Sr2Mg4BiSb3 (Amm2)

This crystal was derived from SrMg2Bi2 (I4/mmm) by replacing 75% of the Bi by Sb in an ordered pattern.

How was it computed?
Our DFT code relaxed the cell in HSE06, with our DFT code's soft PAW datasets, plane waves to 420 eV, Gaussian smearing of 0.02 eV. That geometry also served for r2SCAN+rVV10 (VASP). A copy was also relaxed with the machine-learned potential PET-OMAD-S.

Computing times, on virtual CPUs of a shared AMD EPYC server
Method | k-points | One run
HSE06 (our DFT code) | 4×4×4 | 60 s on 4 CPUs
r2SCAN (our DFT code) | 4×4×4 | 70 s on 1 CPU
r2SCAN+rVV10 (VASP) | 4×4×4 | not given
Hartree-Fock (our DFT code) | 3×3×3 | 2.4 min on 2 CPUs
PET-OMAD-S | n/a | under 1 s on 1 CPU
One run is the wall time to compute the 10-atom cell from scratch, at fixed geometry with those k-points, plus any analysis of its bands, orbitals and charges, which differs between methods. Semilocal runs correct the energies, forces and stresses of Hartree-Fock (our DFT code) for a coarse k-mesh, and a single run's time leaves them out.

A machine-learned potential finds that this structure, once disturbed, distorts and gains at least 45 meV per atom. Spin-orbit coupling is left out of the properties listed below, though the crystal holds Bi and Sb.

Where are the atoms?
data_Sr2Mg4BiSb3
_symmetry_space_group_name_H-M 'Amm2'
_symmetry_Int_Tables_number 38
_cell_length_a 6.363
_cell_length_b 6.364
_cell_length_c 14.683
_cell_angle_alpha 90
_cell_angle_beta 90
_cell_angle_gamma 90
loop_
_atom_site_label
_atom_site_fract_x
_atom_site_fract_y
_atom_site_fract_z
Mg1 0.251 0.2495 0.2512
Sr1 0 0 0.9978
Sr2 0.5 0 0.4976
Sb1 0.5 0 0.8741
Sb2 0 0 0.3727
Bi1 0 0 0.6233
Sb3 0.5 0 0.1295

What is known of its stability?
At 0 K, HSE06 finds no imaginary vibration at the zone centre, though PBEsol in the program VASP finds almost no stiffness against one strain.

What does the calculation predict?
Property | Method and value
Band gap (eV) | HSE06 gives 0.65, r2SCAN+rVV10 gives 0.54
Formation energy (eV/atom) | HSE06 gives −0.744, PET-OMAD-S gives −0.653
Volume per atom (Å³) | HSE06 gives 29.72, PET-OMAD-S gives 28.81

In HSE06 the gap is indirect. Hartree-Fock typically makes a semiconductor's gap 5.9 eV too wide. Hartree-Fock in our DFT code disagrees on the band gap, giving 5.29 eV. PBEsol+D3(BJ) in our DFT code disagrees on the band gap, giving 0.00 eV.